Relaxed structures: TiAg3

Biaxial strain was applied to TiAg3 in the (0001) plane. Positive strain is tensile. The atoms and the rest of the lattice relaxed, so that the only stress is the imposed one.

TiAg3 (P63/mmc), spin-polarized, relaxed in PBEsol (our DFT code):
{"group": "P6_3/mmc", "cell": {"a": 5.774, "c": 4.615}, "sites": [["Ag", "6h", 0.1677, 0.3354, 0.25], ["Ti", "2d", "1/3", "2/3", 0.75]]}

TiAg3 (P63/mmc), spin-polarized, relaxed in HSE03 (our DFT code) (doubtful):
{"group": "P6_3/mmc", "cell": {"a": 5.868, "c": 4.765}, "sites": [["Ag", "6h", 0.1665, 0.333, 0.75], ["Ti", "2c", "1/3", "2/3", 0.25]]}

TiAg3 (P63/mmc), -2% biaxial strain in the (0001) plane, spin-polarized, relaxed in PBEsol (our DFT code):
{"group": "P6_3/mmc", "cell": {"a": 5.658, "c": 4.682}, "sites": [["Ag", "6h", 0.1675, 0.3351, 0.75], ["Ti", "2c", "1/3", "2/3", 0.25]]}

TiAg3 (P63/mmc), -2% biaxial strain in the (0001) plane, spin-polarized, relaxed in r2SCAN (our DFT code) (doubtful):
{"group": "P6_3/mmc", "cell": {"a": 5.723, "c": 4.742}, "sites": [["Ag", "6h", 0.1667, 0.3335, 0.25], ["Ti", "2d", "1/3", "2/3", 0.75]]}

TiAg3 (P63/mmc), -2% biaxial strain in the (0001) plane, spin-polarized, relaxed in r2SCAN-L (VASP) (doubtful):
{"group": "P6_3/mmc", "cell": {"a": 5.772, "c": 4.763}, "sites": [["Ag", "6h", 0.1669, 0.3338, 0.75], ["Ti", "2c", "1/3", "2/3", 0.25]]}

TiAg3 (P63/mmc), -2% biaxial strain in the (0001) plane, spin-polarized, relaxed in HSE03 (our DFT code) (doubtful):
{"group": "P6_3/mmc", "cell": {"a": 5.751, "c": 4.824}, "sites": [["Ag", "6h", 0.1663, 0.3326, 0.25], ["Ti", "2d", "1/3", "2/3", 0.75]]}

TiAg3 (P63/mmc), -2% biaxial strain in the (0001) plane, spin-polarized, relaxed in HSE06 (our DFT code) (doubtful):
{"group": "P6_3/mmc", "cell": {"a": 5.744, "c": 4.831}, "sites": [["Ag", "6h", 0.1662, 0.3324, 0.75], ["Ti", "2c", "1/3", "2/3", 0.25]]}

TiAg3 (P63/mmc), -1% biaxial strain in the (0001) plane, spin-polarized, relaxed in PBEsol (our DFT code):
{"group": "P6_3/mmc", "cell": {"a": 5.716, "c": 4.649}, "sites": [["Ag", "6h", 0.1676, 0.3353, 0.25], ["Ti", "2d", "1/3", "2/3", 0.75]]}

TiAg3 (P63/mmc), -1% biaxial strain in the (0001) plane, spin-polarized, relaxed in r2SCAN (our DFT code) (doubtful):
{"group": "P6_3/mmc", "cell": {"a": 5.782, "c": 4.711}, "sites": [["Ag", "6h", 0.1668, 0.3336, 0.25], ["Ti", "2d", "1/3", "2/3", 0.75]]}

TiAg3 (P63/mmc), -1% biaxial strain in the (0001) plane, spin-polarized, relaxed in r2SCAN-L (VASP) (doubtful):
{"group": "P6_3/mmc", "cell": {"a": 5.83, "c": 4.73}, "sites": [["Ag", "6h", 0.167, 0.3339, 0.75], ["Ti", "2c", "1/3", "2/3", 0.25]]}

TiAg3 (P63/mmc), -1% biaxial strain in the (0001) plane, spin-polarized, relaxed in HSE03 (our DFT code) (doubtful):
{"group": "P6_3/mmc", "cell": {"a": 5.81, "c": 4.794}, "sites": [["Ag", "6h", 0.1664, 0.3327, 0.75], ["Ti", "2c", "1/3", "2/3", 0.25]]}

TiAg3 (P63/mmc), -1% biaxial strain in the (0001) plane, spin-polarized, relaxed in HSE06 (our DFT code) (doubtful):
{"group": "P6_3/mmc", "cell": {"a": 5.803, "c": 4.801}, "sites": [["Ag", "6h", 0.1663, 0.3326, 0.75], ["Ti", "2c", "1/3", "2/3", 0.25]]}

TiAg3 (P63/mmc), +1% biaxial strain in the (0001) plane, spin-polarized, relaxed in PBEsol (our DFT code):
{"group": "P6_3/mmc", "cell": {"a": 5.831, "c": 4.581}, "sites": [["Ag", "6h", 0.1678, 0.3356, 0.75], ["Ti", "2c", "1/3", "2/3", 0.25]]}

TiAg3 (P63/mmc), +1% biaxial strain in the (0001) plane, spin-polarized, relaxed in r2SCAN (our DFT code) (doubtful):
{"group": "P6_3/mmc", "cell": {"a": 5.899, "c": 4.649}, "sites": [["Ag", "6h", 0.167, 0.3341, 0.25], ["Ti", "2d", "1/3", "2/3", 0.75]]}

TiAg3 (P63/mmc), +1% biaxial strain in the (0001) plane, spin-polarized, relaxed in r2SCAN-L (VASP) (doubtful):
{"group": "P6_3/mmc", "cell": {"a": 5.948, "c": 4.671}, "sites": [["Ag", "6h", 0.1671, 0.3342, 0.25], ["Ti", "2d", "1/3", "2/3", 0.75]]}

TiAg3 (P63/mmc), +1% biaxial strain in the (0001) plane, spin-polarized, relaxed in HSE03 (our DFT code) (doubtful):
{"group": "P6_3/mmc", "cell": {"a": 5.927, "c": 4.732}, "sites": [["Ag", "6h", 0.1666, 0.3332, 0.75], ["Ti", "2c", "1/3", "2/3", 0.25]]}

TiAg3 (P63/mmc), +1% biaxial strain in the (0001) plane, spin-polarized, relaxed in HSE06 (our DFT code) (doubtful):
{"group": "P6_3/mmc", "cell": {"a": 5.92, "c": 4.739}, "sites": [["Ag", "6h", 0.1665, 0.3331, 0.25], ["Ti", "2d", "1/3", "2/3", 0.75]]}

TiAg3 (P63/mmc), +2% biaxial strain in the (0001) plane, spin-polarized, relaxed in PBEsol (our DFT code):
{"group": "P6_3/mmc", "cell": {"a": 5.889, "c": 4.546}, "sites": [["Ag", "6h", 0.1679, 0.3358, 0.25], ["Ti", "2d", "1/3", "2/3", 0.75]]}

TiAg3 (P63/mmc), +2% biaxial strain in the (0001) plane, spin-polarized, relaxed in r2SCAN (our DFT code) (doubtful):
{"group": "P6_3/mmc", "cell": {"a": 5.957, "c": 4.614}, "sites": [["Ag", "6h", 0.1672, 0.3344, 0.25], ["Ti", "2d", "1/3", "2/3", 0.75]]}

TiAg3 (P63/mmc), +2% biaxial strain in the (0001) plane, spin-polarized, relaxed in r2SCAN-L (VASP) (doubtful):
{"group": "P6_3/mmc", "cell": {"a": 6.007, "c": 4.642}, "sites": [["Ag", "6h", 0.1672, 0.3344, 0.25], ["Ti", "2d", "1/3", "2/3", 0.75]]}

TiAg3 (P63/mmc), +2% biaxial strain in the (0001) plane, spin-polarized, relaxed in HSE03 (our DFT code) (doubtful):
{"group": "P6_3/mmc", "cell": {"a": 5.986, "c": 4.7}, "sites": [["Ag", "6h", 0.1667, 0.3334, 0.75], ["Ti", "2c", "1/3", "2/3", 0.25]]}

TiAg3 (P63/mmc), +2% biaxial strain in the (0001) plane, spin-polarized, relaxed in HSE06 (our DFT code) (doubtful):
{"group": "P6_3/mmc", "cell": {"a": 5.979, "c": 4.706}, "sites": [["Ag", "6h", 0.1666, 0.3333, 0.75], ["Ti", "2c", "1/3", "2/3", 0.25]]}

TiAg3 (P63/mmc), +2% biaxial strain in the (0001) plane, other dimensions held, spin-polarized, relaxed in PBEsol (our DFT code):
{"group": "P6_3/mmc", "cell": {"a": 5.889, "c": 4.615}, "sites": [["Ag", "6h", 0.1678, 0.3356, 0.25], ["Ti", "2d", "1/3", "2/3", 0.75]]}

TiAg3 (P63/mmc), +2% biaxial strain in the (0001) plane, other dimensions held, spin-polarized, relaxed in r2SCAN (our DFT code) (doubtful):
{"group": "P6_3/mmc", "cell": {"a": 5.957, "c": 4.68}, "sites": [["Ag", "6h", 0.1671, 0.3342, 0.25], ["Ti", "2d", "1/3", "2/3", 0.75]]}

TiAg3 (P63/mmc), +2% biaxial strain in the (0001) plane, other dimensions held, spin-polarized, relaxed in HSE03 (our DFT code) (doubtful):
{"group": "P6_3/mmc", "cell": {"a": 5.986, "c": 4.766}, "sites": [["Ag", "6h", 0.1667, 0.3333, 0.75], ["Ti", "2c", "1/3", "2/3", 0.25]]}

TiAg3 (P63/mmc), +2% biaxial strain in the (0001) plane, other dimensions held, spin-polarized, relaxed in HSE06 (our DFT code) (doubtful):
{"group": "P6_3/mmc", "cell": {"a": 5.979, "c": 4.772}, "sites": [["Ag", "6h", 0.1666, 0.3332, 0.75], ["Ti", "2c", "1/3", "2/3", 0.25]]}
